Relaxed structures: RbTlIn2ICl3

In RbTlIn2ICl3, every Rb atom was replaced by Na, K or Cs. Each began in the structure of RbTlIn2ICl3, and the atoms and the lattice relaxed within its symmetry.

CsTlIn2ICl3 (Pm), held on the lattice of RbTlIn2ICl3, relaxed in PBEsol:
{"group": "Pm", "cell": {"a": 8.066, "b": 4.54, "c": 8.102, "beta": 108.83}, "sites": [["Cl", "1a", 0.2373, 0, 0.7857], ["Cl", "1a", 0.7518, 0, 0.3104], ["Cl", "1b", 0.7726, 0.5, 0.7017], ["Cs", "1a", 0.9381, 0, 0.0012], ["I", "1b", 0.2977, 0.5, 0.2363], ["In", "1a", 0.5291, 0, 0.5222], ["In", "1b", 0.4654, 0.5, 0.9421], ["Tl", "1b", 0.008, 0.5, 0.5005]]}
